Orthorhombic In3Sn5 from first principles

The starting structure is a calculated one from the Alexandria database (agm005535230).

VASP relaxed the cell in r2SCAN, with PBE PAW potentials (In_d, Sn_d), a 450 eV cutoff, Gaussian smearing of 0.1 eV. A copy was also relaxed with PBEsol (VASP).

Computing times, on virtual CPUs of a shared Intel Xeon server
Method | k-points | One run
r2SCAN (VASP) | 8×8×4 | not given
r2SCAN (GPAW) | 8×8×4 | 6.2 min on 8 CPUs
PBEsol (VASP) | 8×8×4 | not given
MS-PBEl (VASP) | 8×8×4 | not given
r2SCAN+rVV10 (VASP) | 8×8×4 | not given
One run is the wall time to compute the 8-atom cell from scratch, at fixed geometry with those k-points, plus any analysis of its bands, orbitals and charges, which differs between methods.

The density of states is a broadened average over interpolated bands, and can be 20% or more from the value at the Fermi level itself.

Property | Method and value
Formation energy (eV/atom) | r2SCAN gives 0.143, PBEsol gives −0.006
Volume per atom (Å³) | r2SCAN gives 26.98, PBEsol gives 26.17
Density of states at E_F (states/eV per atom) | r2SCAN gives 0.46, PBEsol gives 0.47

It has no band gap in r2SCAN. The machine-learned potential PET-OMAD-S has no result, as it relaxes the parent to another structure.

In r2SCAN it is unstable against its elements.

The crystal is orthorhombic (Pmmm). Its primitive cell in extended XYZ format, in Å:
8
Lattice="4.5537 0 0 0 4.5435 0 0 0 10.4306" pbc="T T T"
In 0 0 0
In 0 2.272 2.581
In 0 2.272 7.85
Sn 0 0 5.215
Sn 2.277 2.272 0
Sn 2.277 2.272 5.215
Sn 2.277 0 2.595
Sn 2.277 0 7.836